Relaxed structures: Ca2N

In Ca2N, one N atom in 16 was replaced by C, O or P. All runs used one cell of 48 atoms, in which the atoms and the lattice relaxed.

Ca2N (R-3m), relaxed in HSE06 (our DFT code):
{"group": "R-3m", "cell": {"a": 3.597, "c": 19.349}, "sites": [["Ca", "6c", 0, 0, 0.2692], ["N", "3a", 0, 0, 0]]}

Ca2N (R-3m), relaxed in HSE12 (our DFT code):
{"group": "R-3m", "cell": {"a": 3.595, "c": 19.379}, "sites": [["Ca", "6c", 0, 0, 0.2695], ["N", "3a", 0, 0, 0]]}

Ca2N (R-3m), relaxed in LDA (CP2K):
{"group": "R-3m", "cell": {"a": 3.532, "c": 18.81}, "sites": [["Ca", "6c", 0, 0, 0.2669], ["N", "3a", 0, 0, 0]]}

C substituting for N in Ca2N (R-3m), 1 in 16, relaxed in r2SCAN (our DFT code):
{"group": "R-3m", "cell": {"a": 14.435, "c": 19.376}, "sites": [["C", "3a", 0, 0, 0], ["Ca", "6c", 0, 0, 0.2695], ["Ca", "18h", 0.0001, 0.5, 0.7304], ["Ca", "18h", 0.0833, 0.1666, 0.3974], ["Ca", "18h", 0.0853, 0.1706, 0.9357], ["Ca", "36i", 0.0009, 0.2503, 0.2694], ["N", "9e", 0, 0.5, 0], ["N", "18f", 0, 0.2538, 0], ["N", "18h", 0.083, 0.1659, 0.6669]]}

C substituting for N in Ca2N (R-3m), 1 in 16, relaxed in PBEsol (our DFT code):
{"group": "R-3m", "cell": {"a": 14.294, "c": 19.1}, "sites": [["C", "3a", 0, 0, 0], ["Ca", "6c", 0, 0, 0.2687], ["Ca", "18h", 0, 0.5, 0.7312], ["Ca", "18h", 0.0833, 0.1666, 0.3983], ["Ca", "18h", 0.0853, 0.1705, 0.9348], ["Ca", "36i", 0.0009, 0.2503, 0.2685], ["N", "9e", 0, 0.5, 0], ["N", "18f", 0, 0.2537, 0], ["N", "18h", 0.083, 0.1659, 0.6668]]}

C substituting for N in Ca2N (R-3m), 1 in 16, relaxed in HSE06 (our DFT code):
{"group": "R-3m", "cell": {"a": 14.461, "c": 19.442}, "sites": [["C", "3a", 0, 0, 0], ["Ca", "6c", 0, 0, 0.27], ["Ca", "18h", 0.0002, 0.5001, 0.7299], ["Ca", "18h", 0.0833, 0.1665, 0.397], ["Ca", "18h", 0.0852, 0.1704, 0.9363], ["Ca", "36i", 0.0009, 0.2504, 0.2699], ["N", "9e", 0, 0.5, 0], ["N", "18f", 0, 0.254, 0], ["N", "18h", 0.0829, 0.1659, 0.6668]]}

C substituting for N in Ca2N (R-3m), 1 in 16, relaxed in HSE12 (our DFT code):
{"group": "R-3m", "cell": {"a": 14.454, "c": 19.48}, "sites": [["C", "3a", 0, 0, 0], ["Ca", "6c", 0, 0, 0.2703], ["Ca", "18h", 0.0002, 0.5001, 0.7296], ["Ca", "18h", 0.0833, 0.1665, 0.3967], ["Ca", "18h", 0.0852, 0.1704, 0.9366], ["Ca", "36i", 0.0009, 0.2504, 0.2702], ["N", "9e", 0, 0.5, 0], ["N", "18f", 0, 0.254, 0], ["N", "18h", 0.0829, 0.1659, 0.6668]]}

C substituting for N in Ca2N (R-3m), 1 in 16, relaxed in LDA (CP2K):
{"group": "R-3m", "cell": {"a": 14.19, "c": 18.851}, "sites": [["C", "3a", 0, 0, 0], ["Ca", "6c", 0, 0, 0.2674], ["Ca", "18h", 0.0001, 0.5, 0.7324], ["Ca", "18h", 0.0833, 0.1666, 0.3995], ["Ca", "18h", 0.0852, 0.1704, 0.9337], ["Ca", "36i", 0.0009, 0.2504, 0.2674], ["N", "9e", 0, 0.5, 0], ["N", "18f", 0, 0.2535, 0], ["N", "18h", 0.083, 0.166, 0.6669]]}

O substituting for N in Ca2N (R-3m), 1 in 16, relaxed in r2SCAN (our DFT code):
{"group": "R-3m", "cell": {"a": 14.328, "c": 19.189}, "sites": [["Ca", "6c", 0, 0, 0.2678], ["Ca", "18h", 0.0002, 0.5001, 0.2677], ["Ca", "18h", 0.0833, 0.1665, 0.3983], ["Ca", "18h", 0.0843, 0.1686, 0.934], ["Ca", "36i", 0.0002, 0.25, 0.7319], ["N", "9e", 0, 0.5, 0], ["N", "18f", 0, 0.2467, 0], ["N", "18h", 0.0837, 0.1673, 0.6668], ["O", "3a", 0, 0, 0]]}

O substituting for N in Ca2N (R-3m), 1 in 16, relaxed in PBEsol (our DFT code):
{"group": "R-3m", "cell": {"a": 14.195, "c": 18.927}, "sites": [["Ca", "6c", 0, 0, 0.267], ["Ca", "18h", 0.0002, 0.5001, 0.2668], ["Ca", "18h", 0.0833, 0.1666, 0.3992], ["Ca", "18h", 0.0843, 0.1686, 0.9332], ["Ca", "36i", 0.0002, 0.25, 0.7327], ["N", "9e", 0, 0.5, 0], ["N", "18f", 0, 0.2467, 0], ["N", "18h", 0.0837, 0.1673, 0.6667], ["O", "3a", 0, 0, 0]]}

O substituting for N in Ca2N (R-3m), 1 in 16, relaxed in HSE06 (our DFT code):
{"group": "R-3m", "cell": {"a": 14.351, "c": 19.222}, "sites": [["Ca", "6c", 0, 0, 0.2681], ["Ca", "18h", 0.0002, 0.5001, 0.268], ["Ca", "18h", 0.0833, 0.1665, 0.3979], ["Ca", "18h", 0.0844, 0.1688, 0.9342], ["Ca", "36i", 0.0002, 0.25, 0.7315], ["N", "9e", 0, 0.5, 0], ["N", "18f", 0, 0.2467, 0], ["N", "18h", 0.0837, 0.1674, 0.6668], ["O", "3a", 0, 0, 0]]}

O substituting for N in Ca2N (R-3m), 1 in 16, relaxed in HSE12 (our DFT code):
{"group": "R-3m", "cell": {"a": 14.342, "c": 19.247}, "sites": [["Ca", "6c", 0, 0, 0.2683], ["Ca", "18h", 0.0002, 0.5001, 0.2682], ["Ca", "18h", 0.0833, 0.1665, 0.3977], ["Ca", "18h", 0.0844, 0.1688, 0.9344], ["Ca", "36i", 0.0003, 0.25, 0.7313], ["N", "9e", 0, 0.5, 0], ["N", "18f", 0, 0.2467, 0], ["N", "18h", 0.0837, 0.1674, 0.6668], ["O", "3a", 0, 0, 0]]}

O substituting for N in Ca2N (R-3m), 1 in 16, relaxed in LDA (CP2K):
{"group": "R-3m", "cell": {"a": 14.092, "c": 18.723}, "sites": [["Ca", "6c", 0, 0, 0.266], ["Ca", "18h", 0.0003, 0.5001, 0.2658], ["Ca", "18h", 0.0833, 0.1666, 0.4001], ["Ca", "18h", 0.0841, 0.1681, 0.9323], ["Ca", "36i", 0.0003, 0.2501, 0.7336], ["N", "9e", 0, 0.5, 0], ["N", "18f", 0, 0.2468, 0], ["N", "18h", 0.0836, 0.1673, 0.6667], ["O", "3a", 0, 0, 0]]}

P substituting for N in Ca2N (R-3m), 1 in 16, relaxed in r2SCAN (our DFT code):
{"group": "R-3m", "cell": {"a": 14.523, "c": 19.372}, "sites": [["Ca", "6c", 0, 0, 0.2704], ["Ca", "18h", 0.0005, 0.5003, 0.2686], ["Ca", "18h", 0.0831, 0.1663, 0.3983], ["Ca", "18h", 0.0936, 0.1873, 0.9316], ["Ca", "36i", 0.0028, 0.25, 0.2699], ["N", "9e", 0, 0.5, 0], ["N", "18f", 0, 0.2556, 0], ["N", "18h", 0.0828, 0.1657, 0.6658], ["P", "3a", 0, 0, 0]]}

P substituting for N in Ca2N (R-3m), 1 in 16, relaxed in PBEsol (our DFT code):
{"group": "R-3m", "cell": {"a": 14.379, "c": 19.086}, "sites": [["Ca", "6c", 0, 0, 0.2695], ["Ca", "18h", 0.0004, 0.5002, 0.2678], ["Ca", "18h", 0.0831, 0.1663, 0.3993], ["Ca", "18h", 0.0937, 0.1874, 0.9306], ["Ca", "36i", 0.0028, 0.2499, 0.269], ["N", "9e", 0, 0.5, 0], ["N", "18f", 0, 0.2555, 0], ["N", "18h", 0.0829, 0.1657, 0.6658], ["P", "3a", 0, 0, 0]]}

P substituting for N in Ca2N (R-3m), 1 in 16, relaxed in HSE06 (our DFT code):
{"group": "R-3m", "cell": {"a": 14.546, "c": 19.416}, "sites": [["Ca", "6c", 0, 0, 0.271], ["Ca", "18h", 0.0006, 0.5003, 0.2689], ["Ca", "18h", 0.0831, 0.1663, 0.398], ["Ca", "18h", 0.0937, 0.1873, 0.932], ["Ca", "36i", 0.0028, 0.2499, 0.2703], ["N", "9e", 0, 0.5, 0], ["N", "18f", 0, 0.2556, 0], ["N", "18h", 0.0828, 0.1656, 0.6658], ["P", "3a", 0, 0, 0]]}

P substituting for N in Ca2N (R-3m), 1 in 16, relaxed in HSE12 (our DFT code):
{"group": "R-3m", "cell": {"a": 14.54, "c": 19.446}, "sites": [["Ca", "6c", 0, 0, 0.2713], ["Ca", "18h", 0.0007, 0.5003, 0.2691], ["Ca", "18h", 0.0832, 0.1663, 0.3977], ["Ca", "18h", 0.0937, 0.1874, 0.9323], ["Ca", "36i", 0.0028, 0.2499, 0.2705], ["N", "9e", 0, 0.5, 0], ["N", "18f", 0, 0.2556, 0], ["N", "18h", 0.0828, 0.1656, 0.6658], ["P", "3a", 0, 0, 0]]}

P substituting for N in Ca2N (R-3m), 1 in 16, relaxed in LDA (CP2K):
{"group": "R-3m", "cell": {"a": 14.281, "c": 18.862}, "sites": [["Ca", "6c", 0, 0, 0.2681], ["Ca", "18h", 0.0004, 0.5002, 0.2668], ["Ca", "18h", 0.0831, 0.1662, 0.4001], ["Ca", "18h", 0.0937, 0.1874, 0.9296], ["Ca", "36i", 0.0029, 0.25, 0.2679], ["N", "9e", 0, 0.5, 0], ["N", "18f", 0, 0.2555, 0], ["N", "18h", 0.0829, 0.1657, 0.6661], ["P", "3a", 0, 0, 0]]}
